Relaxed structures: InAlBN3

In InAlBN3, every In atom was replaced by Sc, Ga or Y. Each began in the structure of InAlBN3, and the atoms and the lattice relaxed within its symmetry.

YAlBN3 (P3m1), held on the lattice of InAlBN3, relaxed in r2SCAN (VASP):
{"group": "P3m1", "cell": {"a": 3.079, "c": 7.709}, "sites": [["Al", "1c", "2/3", "1/3", 0.6364], ["B", "1b", "1/3", "2/3", 0.367], ["N", "1a", 0, 0, 0.3019], ["N", "1b", "1/3", "2/3", 0.5597], ["N", "1c", "2/3", "1/3", 0.8716], ["Y", "1a", 0, 0, 0.0135]]}
